Computed properties of Pt2Re2Se7Te (Pm)

This crystal was built from W2Re2Se7Te (Pm; itself made from WSe2 by substitution) by replacing W by Pt.

We optimised the atoms and lattice with plane-wave PBE+D3(BJ) in VASP, keeping the symmetry.

Computing times, on virtual CPUs of a shared server
Method | k-points | One run
PBE+D3(BJ) (VASP) | 5×9×3 | 4.7 min on 2 CPUs
r2SCAN+rVV10 (VASP) | 5×9×3 | 6.3 min on 4 CPUs
One run is the wall time to compute the 12-atom cell from scratch, at fixed geometry with those k-points, plus any analysis of its bands, orbitals and charges, which differs between methods.

A machine-learned potential finds that this structure, once disturbed, distorts and gains at least 72 meV per atom. The density of states is a broadened average over interpolated bands, and can be 20% or more from the value at the Fermi level itself.

data_Pt2Re2Se7Te
_symmetry_space_group_name_H-M 'Pm'
_symmetry_Int_Tables_number 6
_cell_length_a 6.203
_cell_length_b 3.242
_cell_length_c 12.214
_cell_angle_alpha 90
_cell_angle_beta 90.42
_cell_angle_gamma 90
loop_
_atom_site_label
_atom_site_fract_x
_atom_site_fract_y
_atom_site_fract_z
Se1 0.3628 0.5 0.8819
Se2 0.1561 0 0.3917
Se3 0.3512 0.5 0.6202
Se4 0.157 0 0.0994
Se5 0.8519 0 0.8845
Se6 0.8536 0 0.6179
Se7 0.6415 0.5 0.1326
Te1 0.6437 0.5 0.3797
Pt1 0.1601 0 0.7525
Pt2 0.6651 0.5 0.7488
Re1 0.2784 0.5 0.2462
Re2 0.8787 0 0.2447

Property | PBE+D3(BJ)
Formation energy (eV/atom) | −0.003
Volume per atom (Å³) | 20.47
Density of states within 0.4 eV of E_F (states/eV per atom) | 0.58

It has no band gap in PBE+D3(BJ), and the states at the Fermi level are mainly Se p, Pt d and Re d.